Relaxed structures: V2CdBr6

In a sheet of V2CdBr6, one V atom in 10 was replaced by Ti or Hf. All runs used one cell of 45 atoms, in which the atoms and the in-plane lattice relaxed.

A sheet of V2CdBr6, spin-polarized, relaxed in HSE06:
45
Lattice="-8.1557 -11.4579 0 11.8 -7.6523 0 0 0 16.0944" pbc="T T F"
Br 4.506 -16.965 6.514
Br 3.777 -13.143 6.514
Br 3.048 -9.321 6.514
Br 2.319 -5.499 6.514
Br 1.59 -1.677 6.514
Br 0.589 -15.732 6.559
Br -2.99 -14.434 6.605
Br -0.139 -11.91 6.559
Br -3.719 -10.612 6.605
Br 6.623 -10.62 6.605
Br -0.868 -8.088 6.559
Br 9.474 -8.096 6.559
Br -4.448 -6.79 6.605
Br 5.895 -6.798 6.605
Br -1.597 -4.266 6.559
Cd 2.915 -15.288 8.047
V -0.805 -14.017 8.045
V -4.435 -12.729 8.05
V 5.907 -12.737 8.05
Cd 2.187 -11.466 8.047
V -1.534 -10.195 8.045
V 8.809 -10.203 8.045
V -5.164 -8.907 8.05
V 5.178 -8.915 8.05
Cd 1.458 -7.644 8.047
V -2.262 -6.373 8.045
V 8.08 -6.381 8.045
V 4.449 -5.093 8.05
Cd 0.729 -3.822 8.047
Cd 0 0 8.047
Br 5.242 -14.845 9.536
Br -2.25 -12.312 9.489
Br 8.092 -12.32 9.489
Br -5.83 -11.014 9.536
Br 4.513 -11.023 9.536
Br -2.979 -8.49 9.489
Br 7.363 -8.498 9.489
Br 3.784 -7.201 9.536
Br 6.634 -4.676 9.489
Br 3.055 -3.378 9.536
Br 2.054 -17.433 9.58
Br 1.325 -13.611 9.58
Br 0.596 -9.789 9.58
Br -0.133 -5.967 9.58
Br -0.861 -2.145 9.58

A sheet of V2CdBr6, spin-polarized, relaxed in HISS:
45
Lattice="-8.1474 -11.4649 0 11.7949 -7.6618 0 0 0 16.0944" pbc="T T F"
Br 4.489 -16.984 6.521
Br 3.759 -13.159 6.521
Br 3.03 -9.333 6.521
Br 2.3 -5.508 6.521
Br 1.571 -1.683 6.521
Br 0.609 -15.742 6.557
Br -2.986 -14.445 6.599
Br -0.121 -11.916 6.557
Br -3.716 -10.62 6.599
Br 6.62 -10.631 6.599
Br -0.85 -8.091 6.557
Br 9.485 -8.102 6.557
Br -4.445 -6.794 6.599
Br 5.891 -6.806 6.599
Br -1.58 -4.266 6.557
Cd 2.918 -15.301 8.047
V -0.796 -14.027 8.044
Cd 2.189 -11.476 8.047
V -1.525 -10.202 8.044
V 8.811 -10.213 8.044
Cd 1.459 -7.651 8.047
V -2.255 -6.377 8.044
V 8.081 -6.388 8.044
Cd 0.73 -3.825 8.047
Cd 0 0 8.047
V 5.902 -12.75 8.05
V -4.433 -12.739 8.05
V -5.163 -8.914 8.05
V 5.173 -8.925 8.05
V 4.443 -5.099 8.05
Br 5.227 -14.861 9.537
Br -2.243 -12.321 9.495
Br 8.093 -12.332 9.495
Br -5.838 -11.024 9.537
Br 4.498 -11.036 9.537
Br -2.973 -8.496 9.495
Br 7.363 -8.507 9.495
Br 3.768 -7.21 9.537
Br 6.634 -4.682 9.495
Br 3.039 -3.385 9.537
Br 2.077 -17.444 9.573
Br 1.347 -13.619 9.573
Br 0.618 -9.793 9.573
Br -0.112 -5.968 9.573
Br -0.841 -2.143 9.573

Ti substituting for V in a sheet of V2CdBr6, 1 in 10, spin-polarized, relaxed in r2SCAN:
45
Lattice="-8.149 -11.4374 0 11.7862 -7.6357 0 0 0 16.0944" pbc="T T F"
Br 4.511 -16.924 6.505
Br 3.766 -13.122 6.506
Br 3.037 -9.301 6.506
Br 9.478 -8.03 6.547
Br 2.331 -5.491 6.505
Br -1.564 -4.298 6.547
Br 1.601 -1.671 6.506
Br 0.581 -15.693 6.556
Br -2.986 -14.405 6.605
Br -0.145 -11.888 6.556
Br -3.713 -10.592 6.605
Br 6.569 -10.607 6.591
Br -0.87 -8.082 6.556
Br -4.443 -6.78 6.605
Br 5.887 -6.782 6.605
Cd 2.905 -15.26 8.047
V -0.806 -13.986 8.047
V -4.431 -12.705 8.049
V 5.885 -12.721 8.048
Cd -8.133 -11.425 8.044
Cd 2.178 -11.445 8.047
V -1.532 -10.179 8.047
Ti 8.799 -10.182 8.044
V -5.159 -8.892 8.049
V 5.155 -8.894 8.048
Cd 1.45 -7.629 8.047
V -2.258 -6.376 8.047
V 8.068 -6.353 8.047
V 4.444 -5.081 8.049
Cd 0.747 -3.821 8.044
Br 5.229 -14.823 9.538
Br -2.251 -12.289 9.492
Br 8.062 -12.34 9.502
Br -5.814 -10.991 9.54
Br 4.502 -11.002 9.536
Br -2.978 -8.483 9.492
Br 7.32 -8.446 9.502
Br 3.771 -7.181 9.538
Br 6.623 -4.659 9.492
Br 3.063 -3.37 9.54
Br 2.042 -17.398 9.587
Br 1.314 -13.585 9.588
Br 0.587 -9.773 9.588
Br -0.14 -5.96 9.587
Br -0.811 -2.131 9.592

Ti substituting for V in a sheet of V2CdBr6, 1 in 10, spin-polarized, relaxed in PBEsol:
45
Lattice="-8.0978 -11.2495 0 11.6695 -7.4798 0 0 0 16.0944" pbc="T T F"
Br 4.498 -16.602 6.524
Br 3.747 -12.88 6.527
Br 3.03 -9.12 6.527
Br 2.359 -5.383 6.524
Br 1.653 -1.626 6.515
Br 0.516 -15.445 6.599
Br -2.969 -14.16 6.647
Br -0.201 -11.685 6.592
Br -3.686 -10.402 6.647
Br 6.488 -10.409 6.637
Br -0.919 -7.924 6.599
Br 9.358 -7.899 6.571
Br -1.589 -4.207 6.571
Br -4.412 -6.652 6.652
Br 5.834 -6.664 6.652
V -0.826 -13.751 8.047
V -4.395 -12.484 8.046
Cd -8.064 -11.238 8.042
Cd 2.13 -11.24 8.042
V -1.542 -9.993 8.047
Ti 8.688 -9.989 8.039
V 7.983 -6.262 8.05
V -2.265 -6.235 8.05
Cd 0.75 -3.744 8.042
Cd 2.852 -14.995 8.052
V 5.804 -12.483 8.052
V -5.117 -8.735 8.05
V 5.088 -8.732 8.052
Cd 1.42 -7.483 8.052
V 4.411 -4.987 8.05
Br -2.251 -12.075 9.446
Br -2.97 -8.32 9.446
Br 6.56 -4.583 9.446
Br 5.185 -14.55 9.506
Br 7.94 -12.091 9.475
Br -5.735 -10.798 9.504
Br 4.454 -10.797 9.504
Br 7.219 -8.311 9.475
Br 3.752 -7.038 9.506
Br 3.078 -3.296 9.504
Br -0.862 -2.105 9.548
Br 1.944 -17.11 9.567
Br 1.23 -13.357 9.566
Br 0.515 -9.603 9.566
Br -0.204 -5.851 9.567

Ti substituting for V in a sheet of V2CdBr6, 1 in 10, spin-polarized, relaxed in HSE06:
45
Lattice="-8.1717 -11.4819 0 11.8237 -7.6688 0 0 0 16.0944" pbc="T T F"
Br 4.521 -16.995 6.515
Br 3.774 -13.176 6.516
Br 3.043 -9.341 6.516
Br 9.511 -8.061 6.549
Br 2.332 -5.515 6.515
Br -1.564 -4.317 6.549
Br 1.599 -1.68 6.516
Br 0.587 -15.755 6.56
Br -2.995 -14.463 6.607
Br -0.141 -11.935 6.561
Br 6.589 -10.652 6.595
Br -3.725 -10.635 6.607
Br -0.87 -8.115 6.56
Br -4.458 -6.807 6.607
Br 5.904 -6.81 6.607
Cd 2.917 -15.322 8.048
V -0.808 -14.043 8.046
V 5.907 -12.774 8.049
Cd -8.157 -11.47 8.046
Cd 2.187 -11.491 8.048
V -1.536 -10.221 8.046
Ti 8.83 -10.224 8.043
V -5.172 -8.927 8.05
V 5.174 -8.929 8.049
Cd 1.456 -7.661 8.048
V -2.265 -6.403 8.045
V 8.091 -6.379 8.045
V 4.46 -5.102 8.05
Cd 0.748 -3.836 8.046
V -4.441 -12.755 8.05
Br 5.247 -14.884 9.533
Br 8.093 -12.393 9.498
Br -2.254 -12.338 9.49
Br -5.832 -11.035 9.536
Br 4.517 -11.047 9.532
Br -2.984 -8.517 9.49
Br 7.346 -8.479 9.498
Br 3.783 -7.211 9.533
Br 6.645 -4.678 9.49
Br 3.07 -3.385 9.536
Br 2.057 -17.466 9.577
Br 1.326 -13.638 9.579
Br 0.596 -9.812 9.579
Br -0.133 -5.983 9.577
Br -0.805 -2.138 9.589

Ti substituting for V in a sheet of V2CdBr6, 1 in 10, spin-polarized, relaxed in HISS:
45
Lattice="-8.1653 -11.4916 0 11.8214 -7.6801 0 0 0 16.0944" pbc="T T F"
Br 4.505 -17.018 6.523
Br 3.757 -13.194 6.525
Br 3.025 -9.355 6.525
Br 9.523 -8.07 6.548
Br 2.313 -5.525 6.523
Br -1.549 -4.318 6.548
Br 1.58 -1.686 6.525
Br 0.607 -15.768 6.558
Br -2.991 -14.477 6.601
Br -0.122 -11.945 6.56
Br 6.588 -10.665 6.59
Br -3.722 -10.646 6.601
Br -0.851 -8.121 6.558
Br -4.457 -6.814 6.601
Br 5.901 -6.819 6.601
Cd 2.921 -15.338 8.048
V -0.799 -14.056 8.045
V 5.904 -12.791 8.05
Cd -8.15 -11.479 8.047
Cd 2.189 -11.504 8.049
V -1.529 -10.231 8.045
Ti 8.835 -10.237 8.042
V 5.17 -8.94 8.05
Cd 1.458 -7.67 8.048
V -2.258 -6.409 8.044
V 8.094 -6.386 8.044
Cd 0.75 -3.84 8.047
V -4.439 -12.768 8.051
V -5.171 -8.935 8.05
V 4.456 -5.109 8.05
Br 5.234 -14.904 9.535
Br -2.248 -12.35 9.495
Br 8.096 -12.408 9.502
Br 4.504 -11.063 9.534
Br -5.841 -11.047 9.536
Br -2.978 -8.525 9.495
Br 7.349 -8.49 9.502
Br 3.769 -7.222 9.535
Br 6.646 -4.684 9.495
Br 3.056 -3.392 9.536
Br 2.08 -17.481 9.569
Br 1.348 -13.65 9.571
Br 0.618 -9.818 9.571
Br -0.112 -5.986 9.569
Br -0.787 -2.137 9.581

Hf substituting for V in a sheet of V2CdBr6, 1 in 10, spin-polarized, relaxed in r2SCAN (doubtful):
45
Lattice="-8.1422 -11.4007 0 11.7664 -7.6041 0 0 0 16.0944" pbc="T T F"
Br 6.444 -10.589 6.388
Br 4.509 -16.859 6.492
Br 3.793 -13.071 6.524
Br -0.128 -11.842 6.55
Br 3.065 -9.256 6.524
Br 2.338 -5.47 6.492
Br 1.627 -1.659 6.483
Br 0.59 -15.665 6.567
Br -2.968 -14.36 6.597
Br -3.695 -10.546 6.597
Br 9.389 -8.077 6.571
Br -0.867 -8.023 6.567
Br 5.909 -6.765 6.606
Br -4.413 -6.737 6.606
Br -1.659 -4.236 6.571
V -0.792 -13.938 8.042
V -4.415 -12.659 8.037
V 5.949 -12.597 8.03
Cd -8.118 -11.398 8.034
Cd 2.195 -11.399 8.047
V -1.517 -10.137 8.042
V -5.149 -8.852 8.042
V 5.244 -8.903 8.03
V 4.446 -5.069 8.042
Cd 0.749 -3.795 8.034
Cd 2.918 -15.2 8.056
Hf 8.513 -10.194 8.079
Cd 1.469 -7.598 8.056
V -2.259 -6.341 8.076
V 8.058 -6.341 8.076
Br 5.24 -14.73 9.517
Br -2.239 -12.245 9.486
Br -5.8 -10.955 9.533
Br 4.533 -10.953 9.531
Br -2.969 -8.456 9.498
Br 3.8 -7.181 9.517
Br 6.618 -4.635 9.498
Br 3.067 -3.354 9.533
Br -0.97 -2.154 9.52
Br 2.034 -17.341 9.595
Br 1.316 -13.533 9.593
Br 8.023 -12.361 9.629
Br 0.593 -9.738 9.593
Br 7.26 -8.36 9.629
Br -0.141 -5.934 9.595

Hf substituting for V in a sheet of V2CdBr6, 1 in 10, spin-polarized, relaxed in PBEsol:
45
Lattice="-8.0049 -11.17 0 11.5539 -7.4401 0 0 0 16.0944" pbc="T T F"
Br 6.282 -10.374 6.284
Br 4.446 -16.517 6.512
Br 2.314 -5.338 6.512
Br 1.602 -1.623 6.509
Br 0.555 -15.353 6.616
Br -2.927 -14.068 6.638
Br 3.83 -12.771 6.558
Br -0.149 -11.6 6.595
Br -3.64 -10.329 6.638
Br 3.12 -9.048 6.558
Br -0.875 -7.852 6.616
Br 9.132 -7.949 6.574
Br -4.312 -6.589 6.635
Br 5.829 -6.622 6.635
Br -1.73 -4.14 6.574
V -0.791 -13.654 8.048
V -4.359 -12.403 8.036
V 5.957 -12.231 7.998
V -1.502 -9.927 8.048
V 5.296 -8.767 7.998
V -5.066 -8.654 8.036
Cd 11.523 -7.46 8.036
V 4.369 -4.979 8.036
Cd 0.673 -3.715 8.036
Cd 2.889 -14.854 8.069
Cd 2.179 -11.157 8.064
Hf 8.135 -10.021 8.079
Cd 1.479 -7.457 8.069
V -2.222 -6.197 8.086
V 7.917 -6.218 8.086
Br -2.226 -11.997 9.446
Br 5.209 -14.345 9.466
Br -5.704 -10.721 9.487
Br 4.513 -10.711 9.493
Br -2.929 -8.277 9.46
Br 3.823 -7.077 9.466
Br 6.494 -4.544 9.46
Br 3.015 -3.292 9.487
Br -1.088 -2.136 9.503
Br 1.964 -16.989 9.59
Br 1.236 -13.263 9.593
Br 0.528 -9.545 9.593
Br -0.168 -5.813 9.59
Br 7.882 -12.118 9.656
Br 7.128 -8.164 9.656
